Relaxed structures: CuSO3

In CuSO3, one O atom in 18 (2-fold site) was replaced by N, F or Se. All runs used one cell of 30 atoms, in which the atoms and the lattice relaxed.

CuSO3 (C2/m), spin-polarized, relaxed in r2SCAN+D3(BJ):
{"group": "C2/m", "cell": {"a": 6.405, "b": 6.964, "c": 6.678, "beta": 116.77}, "sites": [["Cu", "4e", 0.25, 0.25, 0], ["O", "4i", 0.2331, 0.5, 0.8603], ["O", "8j", 0.0246, 0.1788, 0.269], ["S", "4i", 0.1763, 0, 0.3286]]}

N substituting for O (2-fold site) in CuSO3 (C2/m), 1 in 18, spin-polarized, relaxed in r2SCAN+D3(BJ):
30
Lattice="-3.3536 -0.0079 -5.9679 0.0158 -6.9525 -0.0188 -6.3524 3.5069 5.8248" pbc="T T T"
O -3.955 -5.615 -4.433
O -4.145 -1.142 -4.344
S -3.27 0.049 -4.016
S -3.352 -3.421 -2.008
S -6.569 -0.037 -2.021
O -2.477 -4.617 -1.695
O -5.693 1.146 -1.686
O -2.661 -2.132 -1.598
O -5.902 -1.332 -1.599
O -4.51 -3.531 -0.888
O -7.759 0.071 -0.915
O -1.288 0.054 -0.873
Cu -8.088 -1.731 -0.152
Cu -1.558 -5.144 -0.078
Cu -8.093 1.759 -0.098
Cu -4.858 -1.817 -0.019
Cu -1.652 -1.659 -0.025
Cu -4.803 1.685 -0.045
O -8.458 -3.473 0.658
O -1.915 -3.418 0.775
O -5.119 -0.056 0.766
O -7.052 -1.352 1.428
O -3.771 -4.802 1.507
N -7.213 1.273 1.466
O -3.924 -2.316 1.589
S -6.423 0.014 1.728
S -3.057 -3.519 1.9
S -6.447 -3.418 3.829
O -5.683 -2.153 4.194
O -5.667 2.306 4.234

N substituting for O (2-fold site) in CuSO3 (C2/m), 1 in 18, spin-polarized, relaxed in rVV10:
30
Lattice="-3.5228 -0.007 -5.9072 0.012 -6.9539 -0.0149 -6.7175 3.5002 5.7901" pbc="T T T"
O -4.195 -5.61 -4.358
O -4.35 -1.178 -4.283
S -3.492 0.044 -3.926
S -3.517 -3.428 -2.032
S -6.904 -0.039 -2.03
O -2.631 -4.643 -1.721
O -6.023 1.167 -1.698
O -2.817 -2.116 -1.623
O -6.216 -1.347 -1.613
O -1.299 0.044 -0.955
O -4.727 -3.537 -0.926
O -8.138 0.07 -0.905
Cu -1.655 -5.157 -0.092
Cu -8.53 -1.725 -0.099
Cu -5.134 -1.813 -0.01
Cu -1.742 -1.663 -0.048
Cu -5.076 1.674 -0.028
Cu -8.524 1.756 -0.047
O -8.968 -3.472 0.752
O -2.079 -3.427 0.809
O -5.46 -0.061 0.822
O -3.997 -4.827 1.538
O -7.453 -1.371 1.497
N -7.605 1.291 1.529
O -4.147 -2.299 1.614
S -6.809 0.016 1.815
S -3.272 -3.523 1.925
S -6.738 -3.423 3.767
O -5.99 -2.13 4.163
O -5.943 2.292 4.19

F substituting for O (2-fold site) in CuSO3 (C2/m), 1 in 18, spin-polarized, relaxed in r2SCAN+D3(BJ):
30
Lattice="-3.411 0.0092 -5.9266 0.0833 -6.9228 -0.0344 -6.4904 3.5665 5.7859" pbc="T T T"
O -3.894 -1.276 -4.492
O -4.057 -5.729 -4.403
S -3.21 0.03 -4.12
S -6.457 -0.102 -1.97
S -3.428 -3.463 -1.942
O -2.552 -4.67 -1.662
O -2.643 -2.193 -1.627
O -5.44 0.909 -1.52
O -6.166 -1.44 -1.256
O -7.815 0.297 -1.194
O -1.324 0.012 -0.913
O -4.502 -3.532 -0.774
Cu -8.205 2.094 -0.493
Cu -8.345 -1.424 -0.362
Cu -1.608 -5.189 -0.062
Cu -1.603 -1.737 -0.077
Cu -4.751 1.584 0.132
Cu -4.946 -1.887 0.182
O -8.525 -3.171 0.453
O -1.908 -3.452 0.8
F -7.024 1.695 1.123
O -5.397 -0.174 1.233
O -7.773 -0.714 1.448
O -3.687 -4.843 1.677
O -3.89 -2.359 1.712
S -2.978 -3.54 1.995
S -6.662 0.071 1.999
S -6.692 -3.201 3.638
O -5.845 2.549 3.87
O -5.984 -1.893 3.995

F substituting for O (2-fold site) in CuSO3 (C2/m), 1 in 18, spin-polarized, relaxed in rVV10:
30
Lattice="-3.4422 0.0182 -5.9108 0.0997 -6.9627 -0.0329 -6.7817 3.5971 5.8986" pbc="T T T"
O -3.94 -1.298 -4.421
O -4.135 -5.757 -4.318
S -3.265 0.041 -4.06
S -3.488 -3.49 -1.953
S -6.65 -0.119 -1.917
O -2.621 -4.728 -1.67
O -2.673 -2.211 -1.648
O -5.561 0.857 -1.488
O -6.409 -1.49 -1.191
O -8.022 0.347 -1.118
O -1.335 0.003 -0.922
O -4.612 -3.545 -0.793
Cu -8.392 2.185 -0.38
Cu -8.636 -1.373 -0.259
Cu -1.664 -5.23 -0.031
Cu -1.65 -1.763 -0.046
Cu -5.135 -1.935 0.247
Cu -4.922 1.596 0.188
O -8.826 -3.132 0.619
O -2.01 -3.483 0.88
F -7.068 1.918 1.075
O -5.628 -0.243 1.387
O -8.094 -0.568 1.597
O -3.836 -4.903 1.772
O -4.05 -2.382 1.799
S -3.121 -3.576 2.081
S -6.884 0.091 2.153
S -6.95 -3.232 3.729
O -6.262 -1.876 4.04
O -6.074 2.567 3.986

Se substituting for O (2-fold site) in CuSO3 (C2/m), 1 in 18, spin-polarized, relaxed in r2SCAN+D3(BJ):
30
Lattice="-3.5325 -0.0536 -6.3234 0.0789 -6.9281 -0.1089 -6.4626 3.6279 6.0699" pbc="T T T"
O -4.099 -5.476 -4.827
O -4.512 -1.014 -4.609
S -3.567 0.125 -4.302
S -3.242 -3.285 -2.163
S -6.77 -0.071 -2.172
O -5.789 1.046 -1.902
O -2.255 -4.375 -1.816
O -6.17 -1.412 -1.77
O -2.787 -1.953 -1.562
O -4.516 -3.601 -1.239
O -7.897 0.139 -1.033
O -1.355 0.193 -0.805
Cu -4.996 -1.954 -0.307
Cu -4.915 1.591 -0.271
Cu -8.395 1.888 -0.259
Cu -8.297 -1.615 -0.247
Cu -1.538 -4.969 -0.117
Cu -1.778 -1.509 0.041
O -8.802 -3.332 0.531
O -5.176 -0.21 0.544
O -2.009 -3.281 0.793
O -3.692 -4.954 1.164
O -4.26 -2.546 1.396
O -7.212 -1.339 1.352
Se -7.107 1.731 1.651
S -3.251 -3.614 1.751
S -6.194 -0.294 1.763
S -6.562 -3.188 4.064
O -5.699 -2 4.443
O -5.942 2.437 4.526

Se substituting for O (2-fold site) in CuSO3 (C2/m), 1 in 18, spin-polarized, relaxed in rVV10:
30
Lattice="-3.639 -0.0425 -6.2209 0.0714 -6.9721 -0.089 -6.7516 3.6241 6.0178" pbc="T T T"
O -4.217 -5.493 -4.637
O -4.61 -1.034 -4.429
S -3.67 0.135 -4.123
S -3.31 -3.308 -2.174
S -7.078 -0.079 -2.183
O -6.091 1.068 -1.946
O -2.338 -4.427 -1.789
O -6.454 -1.439 -1.813
O -2.866 -1.961 -1.544
O -4.674 -3.624 -1.332
O -8.212 0.126 -0.985
O -1.369 0.181 -0.789
Cu -5.212 -1.986 -0.342
Cu -5.125 1.603 -0.316
Cu -8.626 -1.635 -0.153
Cu -8.731 1.888 -0.206
Cu -1.604 -5.002 -0.047
Cu -1.839 -1.532 0.1
O -5.421 -0.226 0.544
O -9.142 -3.369 0.669
O -2.137 -3.314 0.91
O -3.893 -5.009 1.187
O -4.468 -2.563 1.413
O -7.475 -1.362 1.454
Se -7.373 1.776 1.679
S -3.463 -3.654 1.803
S -6.421 -0.302 1.807
S -6.843 -3.232 4.037
O -5.973 -2.02 4.412
O -6.187 2.42 4.455
